Computed properties of ScCu3Al2O6 (C2/m)

This crystal was modelled from ScCu3In2O6 (C2/m; itself made from CuInO2 by substitution) by replacing In by Al.

PBEsol: plane-wave DFT (our DFT code), gave the structure
HSE03: hybrid DFT (our DFT code), at the PBEsol geometry
PBE+U: plane-wave DFT (VASP; U = 4 eV on Cu d), at the PBEsol geometry
SevenNet-0+D3(BJ): machine-learned potential, relaxed for itself

Computing times, on virtual CPUs of a shared Intel Xeon (Granite Rapids) server
Method | k-points | One run
PBEsol (our DFT code) | 6×6×5 | 2.1 min on 1 CPU
PBE+U (VASP) | 6×6×5 | not given
r2SCAN (our DFT code) | 6×6×5 | 1.7 min on 1 CPU
HSE03 (our DFT code) | 3×3×3 | 4.4 min on 1 CPU
SevenNet-0+D3(BJ) | n/a | under 1 s on 1 CPU
One run is the wall time to compute the 12-atom cell from scratch, at fixed geometry with those k-points, plus any analysis of its bands, orbitals and charges, which differs between methods.

The crystal is monoclinic, C2/m (No. 12), with a = 5.139 Å, b = 8.902 Å, c = 5.887 Å, β = 106.9°. Its sites are O 8j (0.121, 0.180, 0.326), 4i (0.582, 0, 0.325); Sc 2c (0, 0, 1/2); Cu 4g (0, 0.176, 0), 2b (0, 1/2, 0); Al 4h (0, 0.333, 1/2). Sc has 6 O at 2.09 Å; Al has 6 O at 1.92 Å.

Property | Method and value
Band gap (eV) | PBEsol gives 2.11, HSE03 gives 3.36, PBE+U gives 2.36
Formation energy (eV/atom) | PBEsol gives −2.183, SevenNet-0+D3(BJ) gives −2.199
Volume per atom (Å³) | PBEsol gives 10.74, SevenNet-0+D3(BJ) gives 10.79
Bulk modulus (GPa) | PBEsol gives 168, SevenNet-0+D3(BJ) gives 149
Harmonic-mean electron mass (m_e) | PBEsol gives 0.681
Shear modulus (GPa) | PBEsol gives 68, SevenNet-0+D3(BJ) gives 59
Highest TO phonon at Γ (cm⁻¹) | PBEsol gives 733, SevenNet-0+D3(BJ) gives 706

In PBEsol the gap is direct; the valence edge is mainly Cu d and O p; the conduction edge is mainly Cu d, Cu s and O s.

At 0 K, PBEsol finds no imaginary vibration at the zone centre.